VTaC2 (P4mm)

VTaC2 was built from TiTaC2 (P4mm; itself made from TaC by substitution) by replacing Ti by V.

Method
Structure relaxed by r2SCAN in our DFT code. Also run on that structure: the hybrid HSE06 (our DFT code). Relaxed separately: PBEsol (our DFT code).

Computing times, on virtual CPUs of a shared AMD EPYC server
Method | k-points | One run
r2SCAN (our DFT code) | 10×10×2 | 57 s on 1 CPU
PBEsol (our DFT code) | 10×10×2 | 43 s on 1 CPU
MS2 (VASP) | 10×10×2 | not given
HSE06 (our DFT code) | 10×10×2 | 82 s on 4 CPUs
One run is the wall time to compute the 12-atom cell from scratch, at fixed geometry with those k-points, plus any analysis of its bands, orbitals and charges, which differs between methods.

The formation energy's elemental references include diamond-cubic C. HSE06 tends to make a metal's bands too wide and its moments too large, so a GGA is often nearer to measurement. The density of states is a broadened average over interpolated bands, and can be 20% or more from the value at the Fermi level itself.

Structure
The crystal is tetragonal (P4mm). Its primitive cell in extended XYZ format, in Å:
12
Lattice="3.0652 0 0 0 3.0652 0 0 0 13.0175" pbc="T T T"
C 0 0 2.233
C 1.533 1.533 4.427
C 0 0 6.459
C 1.533 1.533 8.632
C 0 0 10.803
C 1.533 1.533 13.001
V 0 0 4.454
V 1.533 1.533 6.406
V 1.533 1.533 10.829
Ta 0 0 12.92
Ta 1.533 1.533 2.308
Ta 0 0 8.649

Stability
At 0 K, PBEsol finds an imaginary vibration in a supercell of 384 atoms, which may only come from too few k-points.

Properties
Property | Method and value
Formation energy (eV/atom) | r2SCAN gives −0.628, PBEsol gives −0.558
Volume per atom (Å³) | r2SCAN gives 10.19, PBEsol gives 10.01
Bulk modulus (GPa) | PBEsol gives 322
Density of states within 0.4 eV of E_F (states/eV per atom) | r2SCAN gives 0.45, HSE06 gives 0.34, PBEsol gives 0.47
Shear modulus (GPa) | PBEsol gives 216
Debye temperature from elasticity (K) | PBEsol gives 690

It has no band gap in r2SCAN, and the states at the Fermi level are mainly V d. It has none in HSE06 either.